Crystal record: La11Ni4Hg9 (Cmmm)

The starting structure is that of La11Ni4In9 (Cmmm), with In replaced by Hg.

Method
VASP relaxed the atoms and the lattice in PBE, with PBE PAW potentials (Ni_pv, La, Hg), a 520 eV cutoff, Gaussian smearing of 0.1 eV and 2×2×7 k-points along the computed cell's own vectors. The spins are collinear and spin–orbit coupling is left out, so no moment has an orbital part. An atom's moment is the part within a sphere round it, so the atoms' moments needn't add up to the cell's.

Computing times, on virtual CPUs of a shared Intel Xeon server
Method | k-points | Work | Runs | Total CPU time
PBE (VASP) | 2×2×7 | 1 cell of 24 atoms, relaxed | 4 | 9.2 h
A total includes any relaxation, mostly from another method's geometry, and further runs for band edges, spin states, other properties or references, whose cells and meshes can differ.

The PBE formation energy is against the pure elements, each relaxed by the same method, and has no fitted corrections. In a test on known compounds, such values lay typically 0.05 eV per atom from measured enthalpies, and over 0.18 in one case of ten. It doesn't show whether the crystal is stable against other compounds.

Results
Property | Method and value
Net spin moment of the 24-atom cell | PBE gives 0.00 μB
Formation energy | PBE gives −0.481 eV/atom
Volume | PBE gives 26.68 Å³ per atom

In PBE the state given has no atom with a moment of 0.1 μB or more, and no gap or one of under 0.1 eV. Its spins started with sizes of 1.5 μB on Ni. The crystal was first relaxed from a start with parallel spins, and two other patterns of signs were then tried at that geometry. Both ended with much the same moments as the first. An order that wasn't tried may lie lower. The relaxation kept the symmetry of the atoms and their starting spins. Any distortions of under 0.02 Å were then averaged out.

Structure
The crystal is orthorhombic (Cmmm). Its 24-atom cell in POSCAR format:
La11Ni4Hg9
1.0
7.4746 -11.2239 0
7.4746 11.2239 0
0 0 3.8164
Ni La Hg
4 11 9
Direct
0.248 0.4493 0.5
0.752 0.5507 0.5
0.4493 0.248 0.5
0.5507 0.752 0.5
0.3099 0.3099 0
0.6901 0.6901 0
0 0 0
0.0794 0.4161 0
0.9206 0.5839 0
0.4161 0.0794 0
0.5839 0.9206 0
0.8326 0.1674 0
0.1674 0.8326 0
0.6252 0.3748 0
0.3748 0.6252 0
0.8384 0.3702 0.5
0.1616 0.6298 0.5
0.3702 0.8384 0.5
0.6298 0.1616 0.5
0.076 0.2183 0.5
0.924 0.7817 0.5
0.2183 0.076 0.5
0.7817 0.924 0.5
0.5 0.5 0.5

Spin moments in μB, in the same order of atoms:
PBE: 0.00 0.00 0.00 0.00 0.00 0.00 0.00 0.00 0.00 0.00 0.00 0.00 0.00 0.00 0.00 0.00 0.00 0.00 0.00 0.00 0.00 0.00 0.00 0.00